Relaxed structures: Hf6C5

Films of Hf6C5 with (110) faces were cut to different thicknesses. Each has the bulk's composition, and bare surfaces. The in-plane lattice was held at the bulk's, and all atoms relaxed.

Hf6C5 (C2/m), relaxed in PBE (VASP):
{"group": "C2/m", "cell": {"a": 5.7, "b": 9.851, "c": 5.701, "beta": 109.53}, "sites": [["C", "2d", 0, 0.5, 0.5], ["C", "4g", 0, 0.3333, 0], ["C", "4h", 0, 0.1677, 0.5], ["Hf", "4i", 0.2397, 0.5, 0.2615], ["Hf", "8j", 0.2409, 0.3264, 0.7461]]}

The (110) surface of Hf6C5 (C2/m), 4.7 Å film, relaxed in PBE (VASP):
11
Lattice="5.7014 -0.0004 0 -0.9523 5.6101 0 0 0 16.9097" pbc="T T F"
Hf 3.813 3.356 6.632
C 2.979 1.437 6.94
Hf 1.05 4.992 7.319
C -0.112 2.949 7.734
Hf 4.762 0.844 8.218
C 2.85 4.325 8.455
Hf 1.891 2.196 8.692
C 1.063 0.092 9.175
Hf 4.651 3.659 9.59
C 3.674 1.603 9.97
Hf 1.888 5.294 10.278

The (110) surface of Hf6C5 (C2/m), 9.4 Å film, relaxed in PBE (VASP):
22
Lattice="5.7014 -0.0004 0 -0.9523 5.6101 0 0 0 21.6245" pbc="T T F"
Hf 3.837 3.348 6.64
C 2.966 1.447 6.966
Hf 0.999 4.997 7.419
C -0.065 2.934 7.647
Hf 4.737 0.84 8.157
C 2.841 4.301 8.382
Hf 1.885 2.213 8.728
C 0.977 0.143 9.206
Hf 4.672 3.7 9.637
C 3.81 1.586 10.042
Hf 1.912 5.207 10.426
Hf -0.009 0.874 11.198
C 3.795 4.494 11.583
Hf 2.933 2.38 11.987
C 1.879 0.328 12.419
Hf 0.018 3.868 12.896
C 4.764 1.78 13.242
Hf 2.868 5.24 13.467
C 1.968 3.147 13.978
Hf 0.905 1.084 14.205
C 4.639 4.634 14.659
Hf 3.768 2.733 14.984

The (110) surface of Hf6C5 (C2/m), 14.1 Å film, relaxed in PBE (VASP):
33
Lattice="5.7014 -0.0004 0 -0.9523 5.6101 0 0 0 26.3393" pbc="T T F"
Hf 3.838 3.347 6.64
C 2.964 1.446 6.971
Hf 0.994 4.998 7.421
C -0.068 2.936 7.652
Hf 4.739 0.845 8.163
C 2.839 4.301 8.379
Hf 1.886 2.218 8.736
C 0.978 0.145 9.205
Hf 4.665 3.697 9.638
C 3.805 1.586 10.038
Hf 1.917 5.215 10.431
Hf -0.002 0.879 11.219
C 3.799 4.493 11.596
Hf 2.937 2.368 12.043
C 1.908 0.313 12.385
Hf -0.005 3.876 12.846
C 4.754 1.755 13.17
Hf 2.86 5.245 13.493
C 1.9 3.198 13.954
Hf 0.871 1.142 14.296
C 4.758 4.628 14.743
Hf 3.809 2.632 15.12
Hf 0.938 3.906 15.908
C 0.003 1.925 16.302
Hf 3.891 5.424 16.701
C 2.83 3.366 17.135
Hf 1.922 1.293 17.604
C 0.017 4.82 17.96
Hf 4.77 2.666 18.176
C 3.876 0.575 18.687
Hf 1.861 4.123 18.919
C 0.844 2.065 19.368
Hf 5.671 0.163 19.699
